Relaxed structures: CdZn2STe2

Films of CdZn2STe2 were cut with (010) or (100) faces. Each has the bulk's composition, and bare surfaces. Indices refer to the conventional cell of the ordered crystal (Imm2). The in-plane lattice was held at the bulk's, and all atoms relaxed.

The (010) surface of CdZn2STe2 (Imm2), 12.8 Å film, relaxed in HSE06:
36
Lattice="4.254 0 0 0 18.1322 0 0 0 23.6389" pbc="T T F"
Te 0 16.647 6.149
Te 0 4.268 6.252
S 0 10.709 6.392
Zn 2.127 11.63 6.813
Zn 2.127 5.538 6.974
Cd 2.127 18.067 7.118
Zn 0 15.205 8.338
Cd 0 9.337 8.511
Te 2.127 13.619 8.505
Zn 0 2.989 8.565
Te 2.127 7.517 8.656
S 2.127 1.796 8.763
S 0 10.833 10.631
Te 0 16.654 10.637
Zn 2.127 12.055 10.666
Te 0 4.476 10.789
Cd 2.127 0.341 10.903
Zn 2.127 6.042 10.877
Cd 0 9.407 12.735
Te 2.127 13.542 12.849
Zn 0 15.109 12.761
S 2.127 1.767 13.008
Zn 0 2.989 12.973
Te 2.127 7.588 13.002
S 0 10.862 14.876
Te 0 16.584 14.983
Cd 2.127 0.271 15.128
Te 0 4.553 15.133
Zn 2.127 12.055 15.074
Zn 2.127 6.138 15.301
Cd 0 9.001 16.521
Zn 0 14.605 16.665
Zn 0 2.564 16.826
S 2.127 1.643 17.247
Te 2.127 13.334 17.387
Te 2.127 7.581 17.49

The (010) surface of CdZn2STe2 (Imm2), 12.8 Å film, relaxed in PBEsol:
36
Lattice="4.2016 0 0 0 17.9052 0 0 0 23.6389" pbc="T T F"
Te 0 16.425 6.199
Te 0 4.21 6.3
S 0 10.56 6.426
Zn 2.101 11.462 6.898
Zn 2.101 5.458 7.058
Cd 2.101 17.823 7.212
Zn 0 15.018 8.375
Zn 0 2.963 8.595
Cd 0 9.238 8.552
Te 2.101 13.451 8.55
Te 2.101 7.427 8.707
S 2.101 1.795 8.804
S 0 10.715 10.645
Te 0 16.44 10.64
Zn 2.101 11.906 10.683
Te 0 4.422 10.797
Cd 2.101 0.344 10.915
Zn 2.101 5.967 10.894
Cd 0 9.296 12.724
Zn 0 14.92 12.745
Te 2.101 13.374 12.842
S 2.101 1.762 12.993
Zn 0 2.954 12.956
Te 2.101 7.487 12.999
S 0 10.748 14.835
Te 0 16.38 14.931
Zn 2.101 11.915 15.043
Cd 2.101 0.285 15.087
Te 0 4.499 15.089
Zn 2.101 6.065 15.264
Cd 0 8.871 16.427
Zn 0 14.41 16.581
Zn 0 2.509 16.741
S 2.101 1.607 17.213
Te 2.101 13.163 17.339
Te 2.101 7.473 17.44

The (010) surface of CdZn2STe2 (Imm2), 12.8 Å film, relaxed in r2SCAN:
36
Lattice="4.2353 0 0 0 18.0608 0 0 0 23.6389" pbc="T T F"
Te 0 16.569 6.162
Te 0 4.244 6.274
S 0 10.672 6.391
Zn 2.118 11.574 6.841
Zn 2.118 5.496 7.014
Cd 2.118 17.988 7.156
Zn 0 15.145 8.348
Cd 0 9.311 8.517
Te 2.118 13.566 8.512
Zn 0 2.983 8.582
Te 2.118 7.481 8.669
S 2.118 1.805 8.78
S 0 10.809 10.628
Te 0 16.582 10.637
Zn 2.118 12.016 10.664
Te 0 4.459 10.798
Cd 2.118 0.348 10.914
Zn 2.118 6.017 10.883
Cd 0 9.378 12.725
Te 2.118 13.489 12.841
Zn 0 15.047 12.756
S 2.118 1.779 13.011
Zn 0 2.985 12.974
Te 2.118 7.551 13.001
S 0 10.835 14.859
Te 0 16.511 14.969
Cd 2.118 0.28 15.121
Te 0 4.535 15.127
Zn 2.118 12.013 15.057
Zn 2.118 6.114 15.291
Cd 0 8.957 16.483
Zn 0 14.527 16.625
Zn 0 2.543 16.798
S 2.118 1.642 17.248
Te 2.118 13.274 17.365
Te 2.118 7.538 17.477

The (100) surface of CdZn2STe2 (Imm2), 12.6 Å film, relaxed in HSE06:
36
Lattice="18.1322 0 0 0 4.3096 0 0 0 23.4954" pbc="T T F"
Te 7.663 0 6.065
Te 13.236 0 6.26
S 1.76 0 6.535
Cd 0.575 2.155 6.816
Zn 6.442 2.155 6.856
Zn 12.157 2.155 7.222
Cd 9.155 0 8.445
Zn 14.839 0 8.353
Te 16.413 2.155 8.373
Zn 2.907 0 8.561
Te 4.474 2.155 8.569
S 10.541 2.155 8.85
S 1.582 0 10.572
Te 13.402 0 10.648
Cd 0.117 2.155 10.567
Te 7.472 0 10.72
Zn 5.945 2.155 10.776
Zn 11.844 2.155 10.869
Zn 2.778 0 12.626
Zn 15.011 0 12.72
Te 4.336 2.155 12.848
Te 16.538 2.155 12.775
Cd 9.183 0 12.928
S 10.648 2.155 12.923
S 1.475 0 14.646
Te 13.54 0 14.926
Zn 11.973 2.155 14.935
Te 7.347 0 15.122
Cd 0.089 2.155 15.05
Zn 5.773 2.155 15.143
Zn 3.091 0 16.274
Zn 15.508 0 16.639
Cd 9.642 0 16.679
S 10.826 2.155 16.96
Te 4.17 2.155 17.235
Te 16.729 2.155 17.431

The (100) surface of CdZn2STe2 (Imm2), 12.6 Å film, relaxed in PBEsol:
36
Lattice="17.9052 0 0 0 4.2588 0 0 0 23.4954" pbc="T T F"
Te 7.584 0 6.11
Te 13.057 0 6.309
S 1.763 0 6.588
Cd 0.581 2.129 6.928
Zn 6.391 2.129 6.937
Zn 12.007 2.129 7.3
Zn 14.62 0 8.398
Te 16.173 2.129 8.412
Cd 9.034 0 8.482
Zn 2.88 0 8.601
Te 4.427 2.129 8.612
S 10.402 2.129 8.904
S 1.567 0 10.573
Cd 0.115 2.129 10.56
Te 7.379 0 10.741
Te 13.222 0 10.666
Zn 5.875 2.129 10.793
Zn 11.687 2.129 10.891
Zn 2.735 0 12.604
Zn 14.828 0 12.702
Te 4.27 2.129 12.83
Te 16.331 2.129 12.754
Cd 9.067 0 12.936
S 10.519 2.129 12.923
S 1.45 0 14.591
Te 13.38 0 14.883
Zn 11.833 2.129 14.894
Cd 0.082 2.129 15.013
Te 7.221 0 15.084
Zn 5.667 2.129 15.097
Zn 3.055 0 16.195
Cd 9.534 0 16.567
Zn 15.344 0 16.558
S 10.716 2.129 16.908
Te 4.104 2.129 17.186
Te 16.537 2.129 17.385

The (100) surface of CdZn2STe2 (Imm2), 12.6 Å film, relaxed in r2SCAN:
36
Lattice="18.0608 0 0 0 4.2944 0 0 0 23.4954" pbc="T T F"
Te 7.638 0 6.075
Te 13.153 0 6.285
S 1.775 0 6.559
Cd 0.586 2.147 6.869
Zn 6.442 2.147 6.89
Zn 12.099 2.147 7.261
Zn 14.75 0 8.371
Te 16.318 2.147 8.373
Cd 9.117 0 8.459
Zn 2.913 0 8.573
Te 4.47 2.147 8.579
S 10.501 2.147 8.886
S 1.589 0 10.562
Cd 0.117 2.147 10.55
Te 7.44 0 10.736
Te 13.341 0 10.663
Zn 5.925 2.147 10.78
Zn 11.797 2.147 10.887
Zn 2.766 0 12.608
Zn 14.955 0 12.715
Te 4.311 2.147 12.832
Te 16.47 2.147 12.76
Cd 9.147 0 12.945
S 10.62 2.147 12.933
S 1.47 0 14.61
Te 13.5 0 14.916
Zn 11.944 2.147 14.923
Cd 0.087 2.147 15.036
Te 7.288 0 15.123
Zn 5.72 2.147 15.124
Zn 3.068 0 16.234
Cd 9.617 0 16.627
Zn 15.472 0 16.605
S 10.805 2.147 16.937
Te 4.123 2.147 17.211
Te 16.669 2.147 17.42
